Relaxed structures: TiCo7

In TiCo7, every Co atom was replaced by Cu, Ru or Pt. Each began in the structure of TiCo7, and the atoms and the lattice relaxed within its symmetry.

TiCo7 (Fm-3m), spin-polarized, relaxed in r2SCAN (VASP) (doubtful):
{"group": "Fm-3m", "cell": {"a": 7.132}, "sites": [["Co", "4b", 0, 0, 0.5], ["Co", "24d", 0, 0.25, 0.25], ["Ti", "4a", 0, 0, 0]]}

TiCo7 (Fm-3m), spin-polarized, relaxed in PBEsol (GPAW):
{"group": "Fm-3m", "cell": {"a": 7.028}, "sites": [["Co", "4b", 0, 0, 0.5], ["Co", "24d", 0, 0.25, 0.25], ["Ti", "4a", 0, 0, 0]]}

TiCu7 (Fm-3m), spin-polarized, relaxed in r2SCAN (VASP):
{"group": "Fm-3m", "cell": {"a": 7.319}, "sites": [["Cu", "4b", 0, 0, 0.5], ["Cu", "24d", 0, 0.25, 0.25], ["Ti", "4a", 0, 0, 0]]}

TiCu7 (Fm-3m), spin-polarized, relaxed in PBEsol (GPAW):
{"group": "Fm-3m", "cell": {"a": 7.288}, "sites": [["Cu", "4b", 0, 0, 0.5], ["Cu", "24d", 0, 0.25, 0.25], ["Ti", "4a", 0, 0, 0]]}

TiRu7 (Fm-3m), relaxed in PBEsol (GPAW):
{"group": "Fm-3m", "cell": {"a": 7.569}, "sites": [["Ru", "4b", 0, 0, 0.5], ["Ru", "24d", 0, 0.25, 0.25], ["Ti", "4a", 0, 0, 0]]}

TiPt7 (Fm-3m), relaxed in PBEsol (GPAW):
{"group": "Fm-3m", "cell": {"a": 7.824}, "sites": [["Pt", "4b", 0, 0, 0.5], ["Pt", "24d", 0, 0.25, 0.25], ["Ti", "4a", 0, 0, 0]]}

TiRu7 (Fm-3m), held on the lattice of TiCo7, relaxed in r2SCAN (VASP):
{"group": "Fm-3m", "cell": {"a": 7.132}, "sites": [["Ru", "4b", 0, 0, 0.5], ["Ru", "24d", 0, 0.25, 0.25], ["Ti", "4a", 0, 0, 0]]}

TiRu7 (Fm-3m), held on the lattice of TiCo7, relaxed in PBEsol (GPAW):
{"group": "Fm-3m", "cell": {"a": 7.028}, "sites": [["Ru", "4b", 0, 0, 0.5], ["Ru", "24d", 0, 0.25, 0.25], ["Ti", "4a", 0, 0, 0]]}
